Crystal record: In3Ga2Te3Se2 (I4/mmm)

The starting structure is that of InTe (Fm-3m), with 2/5 of the Te replaced by Se and 2/5 of the In replaced by Ga in one ordered arrangement.

How was it computed?
We optimised the atoms and lattice with plane-wave PBEsol, keeping the symmetry. For comparison we relaxed it with the machine-learned potential PET-OMat-S.

Computing times, on virtual CPUs of a shared AMD EPYC server
Method | k-points | One run
PBEsol | 8×8×8 | 83 s on 1 CPU
r2SCAN | 8×8×8 | 57 s on 2 CPUs
HSE06 | 8×8×8 | 2.5 min on 16 CPUs
PET-OMat-S | n/a | under 1 s on 1 CPU
One run is the wall time to compute the 10-atom cell from scratch, at fixed geometry with those k-points, plus any analysis of its bands, orbitals and charges, which differs between methods.

PBEsol: This metal's shear constants change too much with the k-mesh or smearing to give. The density of states is a broadened average over interpolated bands, and can be 20% or more from the value at the Fermi level itself.

Where are the atoms?
The crystal is tetragonal (I4/mmm). Its primitive cell in JSON:
{"lattice_angstrom": [[-4.1652, 0.0, 0.0], [0.0, 4.1652, 0.0], [-2.0826, -2.0826, -14.6922]], "species": ["Ga", "Ga", "Se", "Se", "In", "In", "In", "Te", "Te", "Te"], "fractional": [[0.3048, 0.6952, 0.3904], [0.6952, 0.3048, 0.6096], [0.6007, 0.3993, 0.7985], [0.3993, 0.6007, 0.2015], [0.8968, 0.1032, 0.2064], [0.1032, 0.8968, 0.7936], [0.5, 0.5, 0.0], [0.7974, 0.2026, 0.4052], [0.2026, 0.7974, 0.5948], [0.0, 0.0, 0.0]]}

What does the calculation predict?
Formation energy (eV/atom): PBEsol gives −0.304, PET-OMat-S gives −0.302
Volume per atom (Å³): PBEsol gives 25.49, PET-OMat-S gives 27.30
Bulk modulus (GPa): PBEsol gives 54
Density of states at E_F (states/eV per atom): PBEsol gives 0.41

It has no band gap in PBEsol. It has none in HSE06 either.

What is known of its stability?
At 0 K, PBEsol finds no imaginary vibration at the zone centre, though PET-OMat-S finds a vibration that is very soft or unstable.